Tetragonal LaLu3O4Bi4S8 from first principles

LaLu3O4Bi4S8 was built from CeOBiS2 (P4/nmm) by replacing Ce by Lu, then replacing 25% of the Lu by La in an ordered pattern.

VASP relaxed the cell in r2SCAN+D3(BJ), with PBE PAW potentials (O, S, La, Lu, Bi_d), a 520 eV cutoff, Gaussian smearing of 0.02 eV. That geometry also served for the hybrid HSE06+D3(BJ) (VASP).

Computing times, on virtual CPUs of a shared Intel Xeon server
Method | k-points | One run
r2SCAN+D3(BJ) (VASP) | 4×4×4 | 3.3 min on 16 CPUs
mBEEF (VASP) | 4×4×4 | 8.2 min on 6 CPUs
HSE06+D3(BJ) (VASP) | 2×2×2 | 8.7 min on 16 CPUs
One run is the wall time to compute the 20-atom cell from scratch, at fixed geometry with those k-points, plus any analysis of its bands, orbitals and charges, which differs between methods.

Spin-orbit coupling is left out of the properties listed below, though the crystal holds Bi. The formation energy's elemental references include the S8 molecule.

Band gap (eV): r2SCAN+D3(BJ) gives 0.92, HSE06+D3(BJ) gives 1.24
Formation energy (eV/atom): r2SCAN+D3(BJ) gives −1.950
Volume per atom (Å³): r2SCAN+D3(BJ) gives 21.28
Harmonic-mean electron mass (m_e): r2SCAN+D3(BJ) gives 0.213

In r2SCAN+D3(BJ) the gap is nearly direct in this ordered cell; the valence edge is mainly S p and Bi s; the conduction edge is mainly Bi p and S s.

At 0 K, the machine-learned potential SevenNet-0+D3(BJ) finds it unstable, with imaginary vibration in a supercell of 80 atoms (down to 26i cm⁻¹). Its r2SCAN+D3(BJ) energy of mixing from LuOBiS2 and LaOBiS2 in the P4/nmm structure is +6 meV/atom.

Tetragonal, I4mm (No. 107), with a = 5.517 Å, c = 27.958 Å
O 8c (0.245, 0.245, 0.2482)
S 2a (0, 0, 0.9471), 2a (0, 0, 0.4485), 4b (0, 1/2, 0.0515), 2a (0, 0, 0.1577), 2a (0, 0, 0.6591), 4b (0, 1/2, 0.3428)
La 2a (0, 0, 0.7955)
Lu 2a (0, 0, 0.2862), 4b (0, 1/2, 0.2105)
Bi 2a (0, 0, 0.0684), 2a (0, 0, 0.5695), 4b (0, 1/2, 0.4328)